Cs2SnCl3Br (I4mm)

The starting structure is a calculated one from the Open Quantum Materials Database.

Method
Our DFT code relaxed the cell in r2SCAN, with our DFT code's soft PAW datasets, plane waves to 500 eV, Gaussian smearing of 0.02 eV. That geometry also served for the hybrid HSE06 (VASP) and the hybrid DSH+SOC (our DFT code). A copy was also relaxed with PBEsol (our DFT code).

Computing times, on virtual CPUs of a shared AMD EPYC server
Method | k-points | One run
r2SCAN (our DFT code) | 4×4×4 | 42 s on 1 CPU
PBEsol (our DFT code) | 4×4×4 | 25 s on 1 CPU
r2SCAN+D3(BJ) (GPAW) | 4×4×4 | not given
HSE06 (VASP) | 3×3×3 | not given
DSH+SOC (our DFT code) | 3×3×3 | 5.2 min on 2 CPUs
One run is the wall time to compute the 7-atom cell from scratch, at fixed geometry with those k-points, plus any analysis of its bands, orbitals and charges, which differs between methods. One run of DSH+SOC (our DFT code) leaves out the run for its permittivity. Semilocal runs correct the energies, forces and stresses of HSE06 (VASP) for a coarse k-mesh, and a single run's time leaves them out.

The formation energy's elemental references include the Br2 molecule. DSH is the doubly screened hybrid on PBE, with full exact exchange at short range, a share 1/ε∞ at long range, and a range that follows from the valence electrons' density. By the cell's electronic permittivity in r2SCAN, 1/ε∞ is 28.0%. The HSE06 k-mesh is coarse, which can put its gap about 0.05 eV off.

Structure
Tetragonal, I4mm (No. 107), with a = 5.565 Å, c = 17.774 Å
Cl 2a (0, 0, 0.5221), 4b (0, 1/2, 0.3654)
Br 2a (0, 0, 0.1967)
Sn 2a (0, 0, 0.3674)
Cs 2a (0, 0, 0.9982), 2a (0, 0, 0.7211)

Sn has 1 Br at 3.03 and 5 Cl at 2.75 to 2.78 Å.

Properties
Band gap (eV): r2SCAN gives 1.75, HSE06 gives 2.12, PBEsol gives 1.33, DSH+SOC gives 2.63
Formation energy (eV/atom): r2SCAN gives −1.780, PBEsol gives −1.621
Volume per atom (Å³): r2SCAN gives 39.32, PBEsol gives 37.92
Harmonic-mean electron mass (m_e): r2SCAN gives 0.275, HSE06 gives 0.277, PBEsol gives 0.240
Harmonic-mean hole mass (m_e): r2SCAN gives 0.23, HSE06 gives 0.23, PBEsol gives 0.20
Long-wavelength refractive index: r2SCAN gives 1.89, PBEsol gives 2.02
Highest TO phonon at Γ (cm⁻¹): r2SCAN gives 169, PBEsol gives 171

In r2SCAN the gap is direct; the valence edge is mainly Cl p and Sn s; the conduction edge is mainly Sn p.

Stability
At 0 K, r2SCAN finds it unstable, with imaginary vibration at the zone centre (down to 75i cm⁻¹).